Relaxed structures: Mg2GeO4

Biaxial strain was applied to Mg2GeO4 in the (001) plane. Positive strain is tensile. The atoms and the rest of the lattice relaxed, so that the only stress is the imposed one.

Mg2GeO4 (Fd-3m), -2% biaxial strain in the (001) plane, relaxed in r2SCAN (our DFT code):
{"group": "I4_1/amd", "origin": 2, "cell": {"a": 5.716, "c": 8.381}, "sites": [["Ge", "4b", 0, 0.25, 0.375], ["Mg", "8c", 0, 0, 0], ["O", "16h", 0, 0.002, 0.2481]]}

Mg2GeO4 (Fd-3m), -2% biaxial strain in the (001) plane, relaxed in PBEsol (our DFT code):
{"group": "I4_1/amd", "origin": 2, "cell": {"a": 5.729, "c": 8.404}, "sites": [["Ge", "4b", 0, 0.25, 0.375], ["Mg", "8c", 0, 0, 0], ["O", "16h", 0, 0.0017, 0.2476]]}

Mg2GeO4 (Fd-3m), -2% biaxial strain in the (001) plane, relaxed in LDA (Quantum ESPRESSO):
{"group": "I4_1/amd", "origin": 2, "cell": {"a": 5.669, "c": 8.317}, "sites": [["Ge", "4b", 0, 0.25, 0.375], ["Mg", "8c", 0, 0, 0], ["O", "16h", 0, 0.0012, 0.2471]]}

Mg2GeO4 (Fd-3m), -1% biaxial strain in the (001) plane, relaxed in r2SCAN (our DFT code):
{"group": "I4_1/amd", "origin": 2, "cell": {"a": 5.774, "c": 8.314}, "sites": [["Ge", "4b", 0, 0.25, 0.375], ["Mg", "8c", 0, 0, 0], ["O", "16h", 0, 0.0012, 0.2492]]}

Mg2GeO4 (Fd-3m), -1% biaxial strain in the (001) plane, relaxed in PBEsol (our DFT code):
{"group": "I4_1/amd", "origin": 2, "cell": {"a": 5.787, "c": 8.335}, "sites": [["Ge", "4b", 0, 0.25, 0.375], ["Mg", "8c", 0, 0, 0], ["O", "16h", 0, 0.0008, 0.2488]]}

Mg2GeO4 (Fd-3m), -1% biaxial strain in the (001) plane, relaxed in LDA (Quantum ESPRESSO):
{"group": "I4_1/amd", "origin": 2, "cell": {"a": 5.727, "c": 8.249}, "sites": [["Ge", "4b", 0, 0.25, 0.375], ["Mg", "8c", 0, 0, 0], ["O", "16h", 0, 0.0002, 0.2484]]}

Mg2GeO4 (Fd-3m), +1% biaxial strain in the (001) plane, relaxed in r2SCAN (our DFT code):
{"group": "I4_1/amd", "origin": 2, "cell": {"a": 5.89, "c": 8.182}, "sites": [["Ge", "4b", 0, 0.25, 0.375], ["Mg", "8c", 0, 0, 0], ["O", "16h", 0, 0, 0.7486]]}

Mg2GeO4 (Fd-3m), +1% biaxial strain in the (001) plane, relaxed in PBEsol (our DFT code):
{"group": "I4_1/amd", "origin": 2, "cell": {"a": 5.904, "c": 8.199}, "sites": [["Ge", "4b", 0, 0.25, 0.375], ["Mg", "8c", 0, 0, 0], ["O", "16h", 0, 0.0007, 0.7488]]}

Mg2GeO4 (Fd-3m), +1% biaxial strain in the (001) plane, relaxed in LDA (Quantum ESPRESSO):
{"group": "I4_1/amd", "origin": 2, "cell": {"a": 5.842, "c": 8.111}, "sites": [["Ge", "4b", 0, 0.25, 0.375], ["Mg", "8c", 0, 0, 0], ["O", "16h", 0, 0.0015, 0.749]]}

Mg2GeO4 (Fd-3m), +2% biaxial strain in the (001) plane, relaxed in r2SCAN (our DFT code):
{"group": "I4_1/amd", "origin": 2, "cell": {"a": 5.949, "c": 8.117}, "sites": [["Ge", "4b", 0, 0.25, 0.375], ["Mg", "8c", 0, 0, 0], ["O", "16h", 0, 0.0004, 0.7476]]}

Mg2GeO4 (Fd-3m), +2% biaxial strain in the (001) plane, relaxed in PBEsol (our DFT code):
{"group": "I4_1/amd", "origin": 2, "cell": {"a": 5.963, "c": 8.132}, "sites": [["Ge", "4b", 0, 0.25, 0.375], ["Mg", "8c", 0, 0, 0], ["O", "16h", 0, 0.0012, 0.7476]]}

Mg2GeO4 (Fd-3m), +2% biaxial strain in the (001) plane, relaxed in LDA (Quantum ESPRESSO):
{"group": "I4_1/amd", "origin": 2, "cell": {"a": 5.9, "c": 8.043}, "sites": [["Ge", "4b", 0, 0.25, 0.375], ["Mg", "8c", 0, 0, 0], ["O", "16h", 0, 0.0022, 0.7477]]}

Mg2GeO4 (Fd-3m), +2% biaxial strain in the (001) plane, other dimensions held, relaxed in r2SCAN (our DFT code):
{"group": "I4_1/amd", "origin": 2, "cell": {"a": 5.949, "c": 8.248}, "sites": [["Ge", "4b", 0, 0.25, 0.375], ["Mg", "8c", 0, 0, 0], ["O", "16h", 0, 0.0009, 0.2516]]}

Mg2GeO4 (Fd-3m), +2% biaxial strain in the (001) plane, other dimensions held, relaxed in PBEsol (our DFT code):
{"group": "I4_1/amd", "origin": 2, "cell": {"a": 5.963, "c": 8.267}, "sites": [["Ge", "4b", 0, 0.25, 0.375], ["Mg", "8c", 0, 0, 0], ["O", "16h", 0, 0.0003, 0.2514]]}

Mg2GeO4 (Fd-3m), +2% biaxial strain in the (001) plane, other dimensions held, relaxed in LDA (Quantum ESPRESSO):
{"group": "I4_1/amd", "origin": 2, "cell": {"a": 5.9, "c": 8.18}, "sites": [["Ge", "4b", 0, 0.25, 0.375], ["Mg", "8c", 0, 0, 0], ["O", "16h", 0, 0.0006, 0.7488]]}
